Relaxed structures: In5Ga3TeSe7

In In5Ga3TeSe7, one In atom in 15 (site 5 of 5) was replaced by Al or Hg. All runs used one cell of 48 atoms, in which the atoms and the lattice relaxed.

In5Ga3TeSe7 (P3m1), relaxed in r2SCAN+rVV10:
{"group": "P3m1", "cell": {"a": 3.951, "c": 33.548}, "sites": [["Ga", "1a", 0, 0, 0.0813], ["Ga", "1a", 0, 0, 0.154], ["Ga", "1c", "2/3", "1/3", 0.921], ["In", "1a", 0, 0, 0.588], ["In", "1a", 0, 0, 0.6709], ["In", "1c", "2/3", "1/3", 0.3332], ["In", "1c", "2/3", "1/3", 0.4158], ["In", "1c", "2/3", "1/3", 0.843], ["Se", "1a", 0, 0, 0.4547], ["Se", "1a", 0, 0, 0.8043], ["Se", "1a", 0, 0, 0.9532], ["Se", "1c", "2/3", "1/3", 0.0495], ["Se", "1c", "2/3", "1/3", 0.1858], ["Se", "1c", "2/3", "1/3", 0.5491], ["Se", "1c", "2/3", "1/3", 0.7099], ["Te", "1a", 0, 0, 0.2863]]}

Al substituting for In (site 5 of 5) in In5Ga3TeSe7 (P3m1), 1 in 15, relaxed in r2SCAN+D3(BJ):
{"group": "P31m", "cell": {"a": 6.827, "c": 33.542}, "sites": [["Al", "1a", 0, 0, 0.4203], ["Ga", "1a", 0, 0, 0.9211], ["Ga", "2b", "1/3", "2/3", 0.9211], ["Ga", "3c", 0, 0.6662, 0.1548], ["Ga", "3c", 0, 0.6663, 0.0821], ["In", "1a", 0, 0, 0.3401], ["In", "1a", 0, 0, 0.8431], ["In", "2b", "1/3", "2/3", 0.3318], ["In", "2b", "1/3", "2/3", 0.414], ["In", "2b", "1/3", "2/3", 0.8431], ["In", "3c", 0, 0.6658, 0.5871], ["In", "3c", 0, 0.666, 0.67], ["Se", "1a", 0, 0, 0.0504], ["Se", "1a", 0, 0, 0.1864], ["Se", "1a", 0, 0, 0.5484], ["Se", "1a", 0, 0, 0.7088], ["Se", "2b", "1/3", "2/3", 0.0502], ["Se", "2b", "1/3", "2/3", 0.1868], ["Se", "2b", "1/3", "2/3", 0.5479], ["Se", "2b", "1/3", "2/3", 0.7091], ["Se", "3c", 0, 0.6667, 0.9532], ["Se", "3c", 0, 0.6667, 0.8042], ["Se", "3c", 0, 0.6815, 0.4522], ["Te", "3c", 0, 0.6791, 0.2877]]}

Al substituting for In (site 5 of 5) in In5Ga3TeSe7 (P3m1), 1 in 15, relaxed in rVV10:
{"group": "P31m", "cell": {"a": 6.983, "c": 33.437}, "sites": [["Al", "1a", 0, 0, 0.5778], ["Ga", "1a", 0, 0, 0.0782], ["Ga", "2b", "1/3", "2/3", 0.0782], ["Ga", "3c", 0, 0.3338, 0.9191], ["Ga", "3c", 0, 0.3341, 0.8446], ["In", "1a", 0, 0, 0.158], ["In", "1a", 0, 0, 0.6594], ["In", "2b", "1/3", "2/3", 0.158], ["In", "2b", "1/3", "2/3", 0.585], ["In", "2b", "1/3", "2/3", 0.6692], ["In", "3c", 0, 0.3341, 0.329], ["In", "3c", 0, 0.3346, 0.4136], ["Se", "1a", 0, 0, 0.2895], ["Se", "1a", 0, 0, 0.453], ["Se", "1a", 0, 0, 0.8121], ["Se", "1a", 0, 0, 0.9515], ["Se", "2b", "1/3", "2/3", 0.2891], ["Se", "2b", "1/3", "2/3", 0.4538], ["Se", "2b", "1/3", "2/3", 0.8116], ["Se", "2b", "1/3", "2/3", 0.9517], ["Se", "3c", 0, 0.3176, 0.546], ["Se", "3c", 0, 0.3333, 0.1977], ["Se", "3c", 0, 0.3333, 0.0451], ["Te", "3c", 0, 0.3187, 0.714]]}

Al substituting for In (site 5 of 5) in In5Ga3TeSe7 (P3m1), 1 in 15, relaxed in r2SCAN+rVV10:
{"group": "P31m", "cell": {"a": 6.823, "c": 33.509}, "sites": [["Al", "1a", 0, 0, 0.5796], ["Ga", "1a", 0, 0, 0.0789], ["Ga", "2b", "1/3", "2/3", 0.079], ["Ga", "3c", 0, 0.3337, 0.9181], ["Ga", "3c", 0, 0.3338, 0.8453], ["In", "1a", 0, 0, 0.157], ["In", "1a", 0, 0, 0.66], ["In", "2b", "1/3", "2/3", 0.157], ["In", "2b", "1/3", "2/3", 0.5859], ["In", "2b", "1/3", "2/3", 0.6682], ["In", "3c", 0, 0.3341, 0.3299], ["In", "3c", 0, 0.3344, 0.4129], ["Se", "1a", 0, 0, 0.2909], ["Se", "1a", 0, 0, 0.4516], ["Se", "1a", 0, 0, 0.8135], ["Se", "1a", 0, 0, 0.9499], ["Se", "2b", "1/3", "2/3", 0.2906], ["Se", "2b", "1/3", "2/3", 0.4522], ["Se", "2b", "1/3", "2/3", 0.8131], ["Se", "2b", "1/3", "2/3", 0.9501], ["Se", "3c", 0, 0.3188, 0.5475], ["Se", "3c", 0, 0.3333, 0.1961], ["Se", "3c", 0, 0.3333, 0.0466], ["Te", "3c", 0, 0.321, 0.7125]]}

Hg substituting for In (site 5 of 5) in In5Ga3TeSe7 (P3m1), 1 in 15, relaxed in r2SCAN+D3(BJ):
{"group": "P31m", "cell": {"a": 6.832, "c": 33.464}, "sites": [["Ga", "1a", 0, 0, 0.9206], ["Ga", "2b", "1/3", "2/3", 0.9206], ["Ga", "3c", 0, 0.6669, 0.0812], ["Ga", "3c", 0, 0.6669, 0.1542], ["Hg", "1a", 0, 0, 0.4112], ["In", "1a", 0, 0, 0.3323], ["In", "1a", 0, 0, 0.8424], ["In", "2b", "1/3", "2/3", 0.3377], ["In", "2b", "1/3", "2/3", 0.4213], ["In", "2b", "1/3", "2/3", 0.8424], ["In", "3c", 0, 0.6666, 0.6698], ["In", "3c", 0, 0.6667, 0.5867], ["Se", "1a", 0, 0, 0.0494], ["Se", "1a", 0, 0, 0.1861], ["Se", "1a", 0, 0, 0.548], ["Se", "1a", 0, 0, 0.709], ["Se", "2b", "1/3", "2/3", 0.0495], ["Se", "2b", "1/3", "2/3", 0.1859], ["Se", "2b", "1/3", "2/3", 0.548], ["Se", "2b", "1/3", "2/3", 0.709], ["Se", "3c", 0, 0.6667, 0.9528], ["Se", "3c", 0, 0.6667, 0.8036], ["Se", "3c", 0, 0.672, 0.4564], ["Te", "3c", 0, 0.657, 0.2861]]}

Hg substituting for In (site 5 of 5) in In5Ga3TeSe7 (P3m1), 1 in 15, relaxed in rVV10:
{"group": "P31m", "cell": {"a": 7.019, "c": 33.189}, "sites": [["Ga", "1a", 0, 0, 0.9219], ["Ga", "2b", "1/3", "2/3", 0.9219], ["Ga", "3c", 0, 0.6666, 0.0808], ["Ga", "3c", 0, 0.6668, 0.156], ["Hg", "1a", 0, 0, 0.4122], ["In", "1a", 0, 0, 0.3305], ["In", "1a", 0, 0, 0.8414], ["In", "2b", "1/3", "2/3", 0.3354], ["In", "2b", "1/3", "2/3", 0.4211], ["In", "2b", "1/3", "2/3", 0.8414], ["In", "3c", 0, 0.6667, 0.6708], ["In", "3c", 0, 0.667, 0.5854], ["Se", "1a", 0, 0, 0.0482], ["Se", "1a", 0, 0, 0.1886], ["Se", "1a", 0, 0, 0.5459], ["Se", "1a", 0, 0, 0.7106], ["Se", "2b", "1/3", "2/3", 0.0482], ["Se", "2b", "1/3", "2/3", 0.1885], ["Se", "2b", "1/3", "2/3", 0.546], ["Se", "2b", "1/3", "2/3", 0.7106], ["Se", "3c", 0, 0.6667, 0.8019], ["Se", "3c", 0, 0.6667, 0.9549], ["Se", "3c", 0, 0.669, 0.4573], ["Te", "3c", 0, 0.6586, 0.2846]]}

Hg substituting for In (site 5 of 5) in In5Ga3TeSe7 (P3m1), 1 in 15, relaxed in r2SCAN+rVV10:
{"group": "P31m", "cell": {"a": 6.824, "c": 33.461}, "sites": [["Ga", "1a", 0, 0, 0.0795], ["Ga", "2b", "1/3", "2/3", 0.0795], ["Ga", "3c", 0, 0.333, 0.8459], ["Ga", "3c", 0, 0.3331, 0.9189], ["Hg", "1a", 0, 0, 0.5887], ["In", "1a", 0, 0, 0.1577], ["In", "1a", 0, 0, 0.6675], ["In", "2b", "1/3", "2/3", 0.1577], ["In", "2b", "1/3", "2/3", 0.5786], ["In", "2b", "1/3", "2/3", 0.6623], ["In", "3c", 0, 0.3333, 0.4132], ["In", "3c", 0, 0.3334, 0.33], ["Se", "1a", 0, 0, 0.2907], ["Se", "1a", 0, 0, 0.452], ["Se", "1a", 0, 0, 0.8138], ["Se", "1a", 0, 0, 0.9509], ["Se", "2b", "1/3", "2/3", 0.2907], ["Se", "2b", "1/3", "2/3", 0.452], ["Se", "2b", "1/3", "2/3", 0.814], ["Se", "2b", "1/3", "2/3", 0.9508], ["Se", "3c", 0, 0.3276, 0.5434], ["Se", "3c", 0, 0.3333, 0.1967], ["Se", "3c", 0, 0.3333, 0.0471], ["Te", "3c", 0, 0.3427, 0.7141]]}
